InAl3Ga2N4P2 (Cm)

InAl3Ga2N4P2 was built from InGa5N4P2 (Cm; itself made from GaN by substitution) by replacing 60% of the Ga by Al in an ordered pattern.

Method
The geometry is from PBE (420 eV cutoff) under symmetry constraints. Values from the machine-learned potential PET-MAD-S 1.6+D3(BJ) follow a separate relaxation.

Computing times, on virtual CPUs of a shared Intel Xeon (Granite Rapids) server
Method | k-points | One run
PBE | 7×5×7 | 3 min on 1 CPU
r2SCAN | 7×5×7 | 1.7 min on 1 CPU
HSE03 | 4×3×4 | 2.8 min on 4 CPUs
PET-MAD-S 1.6+D3(BJ) | n/a | 1.1 s on 1 CPU
One run is the wall time to compute the 12-atom cell from scratch, at fixed geometry with those k-points, plus any analysis of its bands, orbitals and charges, which differs between methods.

The formation energy's elemental references include orthorhombic P.

Structure
{"space_group": "Cm (No. 8)", "abc_angstrom": [18.294, 3.442, 5.622], "angles": [90, 91.07, 90], "sites": [["N", "2a", 0.5534, 0, 0.1231], ["N", "2a", 0.2072, 0, 0.1402], ["N", "2a", 0.9037, 0, 0.127], ["N", "2a", 0.4432, 0, 0.6069], ["P", "2a", 0.1059, 0, 0.6422], ["P", "2a", 0.788, 0, 0.6038], ["Ga", "2a", 0.5427, 0, 0.4756], ["Al", "2a", 0.1043, 0, 0.0586], ["Al", "2a", 0.2177, 0, 0.4692], ["Al", "2a", 0.9076, 0, 0.4759], ["Ga", "2a", 0.449, 0, 0.9832], ["In", "2a", 0.7773, 0, 0.0443]]}

Stability
At 0 K, PET-MAD-S 1.6+D3(BJ) finds no imaginary vibration in a supercell of 24 atoms. Its PBE energy of mixing from InGa5N4P2 and InAl5N4P2 in the Cm structure is +14 meV/atom.

Properties
Property | Method and value
Formation energy (eV/atom) | PBE gives −0.472, PET-MAD-S 1.6+D3(BJ) gives −0.679
Volume per atom (Å³) | PBE gives 14.75, PET-MAD-S 1.6+D3(BJ) gives 14.18
Bulk modulus (GPa) | PET-MAD-S 1.6+D3(BJ) gives 137

It has no band gap in PBE.